Trigonal Ti3CrB4 from first principles

Ti3CrB4 was modelled from Ti3CrC4 (R-3m; itself made from WTi3C4 by substitution) by replacing C by B.

The geometry is from PBEsol (Quantum ESPRESSO, 40 Ry cutoff) under symmetry constraints.

Computing times, on virtual CPUs of a shared Intel Xeon server
Method | k-points | One run
PBEsol (Quantum ESPRESSO) | 13×13×13 | 3.3 min on 8 CPUs
r2SCAN (VASP) | 13×13×13 | not given
SCAN+rVV10 (VASP) | 13×13×13 | not given
RPA@r2SCAN (VASP) | n/a | not given
One run is the wall time to compute the 8-atom cell from scratch, at fixed geometry with those k-points, plus any analysis of its bands, orbitals and charges, which differs between methods. The RPA's time for a cell covers about twenty starts of its program, on the primitive cell and several k-meshes, which count as one run.

The properties listed below are for a state with no moment on Cr. The density of states is a broadened average over interpolated bands, and can be 20% or more from the value at the Fermi level itself.

The crystal is trigonal, R-3m (No. 166, hexagonal axes), with a = 3.103 Å, c = 30.340 Å. Its sites are B 6c (0, 0, 0.1234), 6c (0, 0, 0.3688); Ti 6c (0, 0, 0.2539), 3b (0, 0, 1/2); Cr 3a (0, 0, 0).

Formation energy (eV/atom): PBEsol gives −0.342
Volume per atom (Å³): PBEsol gives 10.54
Density of states at E_F (states/eV per atom): PBEsol gives 0.40

It has no band gap in PBEsol, and the states at the Fermi level are mainly Ti d and B p. The machine-learned potential SevenNet-0 has no result, as it relaxes the crystal to another structure.

The RPA's numerical error is about 5 meV per atom in a crystal with a clear gap and 15 in one without, or at times three times that, so it doesn't resolve smaller differences. Its formation energies count from magnetic elements whose own energies can be 0.1 to 0.2 eV per atom off. In RPA@r2SCAN (VASP), at the PBEsol geometry and so with some strain energy, this crystal's formation energy from the elements is −0.293 eV/atom.